Relaxed structures: TaSiC2

One point defect at a time was put into TaSiC2: Si-on-C antisite (next to 1 Si and 3 Ta); F interstitial. The perfect cell has 32 atoms. Its lattice was held, and the atoms relaxed.

TaSiC2 (P63mc), relaxed in PBEsol (VASP):
{"group": "P6_3mc", "cell": {"a": 3.19, "c": 11.05}, "sites": [["C", "2a", 0, 0, 0.4861], ["C", "2b", "1/3", "2/3", 0.7608], ["Si", "2a", 0, 0, 0.3111], ["Ta", "2b", "1/3", "2/3", 0.566]]}

A neutral Si-on-C antisite (next to 1 Si and 3 Ta) in TaSiC2 (P63mc), 32-atom cell, relaxed in PBEsol (VASP):
{"group": "P3m1", "cell": {"a": 6.38, "c": 11.05}, "sites": [["C", "1a", 0, 0, 0.0324], ["C", "1b", "1/3", "2/3", 0.7351], ["C", "1c", "2/3", "1/3", 0.2343], ["C", "3d", 0.0002, 0.5001, 0.0085], ["C", "3d", 0.1702, 0.3405, 0.2317], ["C", "3d", 0.3457, 0.1728, 0.7397], ["C", "3d", 0.5019, 0.0039, 0.511], ["Si", "1a", 0, 0, 0.1991], ["Si", "1a", 0, 0, 0.5498], ["Si", "1a", 0, 0, 0.7597], ["Si", "3d", 0.0004, 0.5002, 0.6831], ["Si", "3d", 0.5011, 0.0021, 0.1817], ["Ta", "1b", "1/3", "2/3", 0.9294], ["Ta", "1c", "2/3", "1/3", 0.432], ["Ta", "3d", 0.1761, 0.3522, 0.4206], ["Ta", "3d", 0.3196, 0.1598, 0.9356]]}

A neutral F interstitial in TaSiC2 (P63mc), 32-atom cell, relaxed in PBEsol (VASP):
{"group": "P3m1", "cell": {"a": 6.38, "c": 11.05}, "sites": [["C", "1a", 0, 0, 0.738], ["C", "1b", "1/3", "2/3", 0.2368], ["C", "1c", "2/3", "1/3", 0.0083], ["C", "1c", "2/3", "1/3", 0.5306], ["C", "3d", 0.0039, 0.502, 0.7415], ["C", "3d", 0.1656, 0.3312, 0.0123], ["C", "3d", 0.1682, 0.3363, 0.5142], ["C", "3d", 0.3417, 0.1708, 0.2335], ["F", "1a", 0, 0, 0.363], ["Si", "1c", "2/3", "1/3", 0.1849], ["Si", "1c", "2/3", "1/3", 0.6979], ["Si", "3d", 0.1668, 0.3335, 0.6867], ["Si", "3d", 0.1672, 0.3345, 0.1861], ["Ta", "1a", 0, 0, 0.9321], ["Ta", "1b", "1/3", "2/3", 0.4335], ["Ta", "3d", 0.0016, 0.5008, 0.9332], ["Ta", "3d", 0.3517, 0.1758, 0.4323]]}
